Relaxed structures: Ta3Ge4Si2

A uniaxial stress strained Ta3Ge4Si2 along [001]. Positive strain is tensile. Indices refer to the conventional cell of the ordered crystal (C222). On the hexagonal axes of the simpler crystal in which Si and Ge aren't told apart, [001] is of the type <0001>. The atoms and the rest of the lattice relaxed, so that the only stress is the imposed one.

Ta3Ge4Si2 (C222), relaxed in r2SCAN (VASP):
{"group": "C222", "cell": {"a": 4.911, "b": 8.505, "c": 6.68}, "sites": [["Ge", "8l", 0.2419, 0.0843, 0.169], ["Si", "4h", 0, 0.1586, 0.5], ["Ta", "2c", 0, 0.5, 0.5], ["Ta", "4k", 0.25, 0.25, 0.8262]]}

Ta3Ge4Si2 (C222), -2% uniaxial strain along [001], relaxed in r2SCAN (VASP):
{"group": "C222", "cell": {"a": 4.929, "b": 8.538, "c": 6.547}, "sites": [["Ge", "8l", 0.2416, 0.0843, 0.1688], ["Si", "4h", 0, 0.158, 0.5], ["Ta", "2c", 0, 0.5, 0.5], ["Ta", "4k", 0.25, 0.25, 0.8265]]}

Ta3Ge4Si2 (C222), -2% uniaxial strain along [001], relaxed in PBEsol (VASP):
{"group": "C222", "cell": {"a": 4.905, "b": 8.491, "c": 6.539}, "sites": [["Ge", "8l", 0.2424, 0.0842, 0.1687], ["Si", "4h", 0, 0.1593, 0.5], ["Ta", "2c", 0, 0.5, 0.5], ["Ta", "4k", 0.25, 0.25, 0.8271]]}

Ta3Ge4Si2 (C222), -1% uniaxial strain along [001], relaxed in r2SCAN (VASP):
{"group": "C222", "cell": {"a": 4.92, "b": 8.521, "c": 6.613}, "sites": [["Ge", "8l", 0.2417, 0.0843, 0.1689], ["Si", "4h", 0, 0.1583, 0.5], ["Ta", "2c", 0, 0.5, 0.5], ["Ta", "4k", 0.25, 0.25, 0.8264]]}

Ta3Ge4Si2 (C222), -1% uniaxial strain along [001], relaxed in PBEsol (VASP):
{"group": "C222", "cell": {"a": 4.896, "b": 8.474, "c": 6.606}, "sites": [["Ge", "8l", 0.2426, 0.0842, 0.1688], ["Si", "4h", 0, 0.1596, 0.5], ["Ta", "2c", 0, 0.5, 0.5], ["Ta", "4k", 0.25, 0.25, 0.8271]]}

Ta3Ge4Si2 (C222), +1% uniaxial strain along [001], relaxed in r2SCAN (VASP):
{"group": "C222", "cell": {"a": 4.902, "b": 8.488, "c": 6.747}, "sites": [["Ge", "8l", 0.2421, 0.0843, 0.1691], ["Si", "4h", 0, 0.1589, 0.5], ["Ta", "2c", 0, 0.5, 0.5], ["Ta", "4k", 0.25, 0.25, 0.826]]}

Ta3Ge4Si2 (C222), +1% uniaxial strain along [001], relaxed in PBEsol (VASP):
{"group": "C222", "cell": {"a": 4.878, "b": 8.442, "c": 6.739}, "sites": [["Ge", "8l", 0.2429, 0.0842, 0.169], ["Si", "4h", 0, 0.1602, 0.5], ["Ta", "2c", 0, 0.5, 0.5], ["Ta", "4k", 0.25, 0.25, 0.8268]]}

Ta3Ge4Si2 (C222), +2% uniaxial strain along [001], relaxed in r2SCAN (VASP):
{"group": "C222", "cell": {"a": 4.893, "b": 8.472, "c": 6.814}, "sites": [["Ge", "8l", 0.2422, 0.0843, 0.1692], ["Si", "4h", 0, 0.1591, 0.5], ["Ta", "2c", 0, 0.5, 0.5], ["Ta", "4k", 0.25, 0.25, 0.8257]]}

Ta3Ge4Si2 (C222), +2% uniaxial strain along [001], relaxed in PBEsol (VASP):
{"group": "C222", "cell": {"a": 4.869, "b": 8.426, "c": 6.806}, "sites": [["Ge", "8l", 0.2431, 0.0842, 0.169], ["Si", "4h", 0, 0.1605, 0.5], ["Ta", "2c", 0, 0.5, 0.5], ["Ta", "4k", 0.25, 0.25, 0.8266]]}

Ta3Ge4Si2 (C222), +2% uniaxial strain along [001], other dimensions held, relaxed in r2SCAN (VASP):
{"group": "C222", "cell": {"a": 4.91, "b": 8.504, "c": 6.814}, "sites": [["Ge", "8l", 0.2423, 0.0844, 0.1692], ["Si", "4h", 0, 0.159, 0.5], ["Ta", "2c", 0, 0.5, 0.5], ["Ta", "4k", 0.25, 0.25, 0.8256]]}

Ta3Ge4Si2 (C222), +2% uniaxial strain along [001], other dimensions held, relaxed in PBEsol (VASP):
{"group": "C222", "cell": {"a": 4.886, "b": 8.457, "c": 6.806}, "sites": [["Ge", "8l", 0.2432, 0.0843, 0.169], ["Si", "4h", 0, 0.1605, 0.5], ["Ta", "2c", 0, 0.5, 0.5], ["Ta", "4k", 0.25, 0.25, 0.8265]]}
